Relaxed structures: ZnS

In ZnS, every S atom was replaced by Se or Te. Each began in the structure of ZnS, and the atoms and the lattice relaxed within its symmetry.

ZnSe (P63mc), held on the lattice of ZnS, relaxed in PBE (GPAW):
{"group": "P6_3mc", "cell": {"a": 3.843, "c": 6.302}, "sites": [["Se", "2b", "1/3", "2/3", 0.3744], ["Zn", "2b", "1/3", "2/3", 0.0006]]}
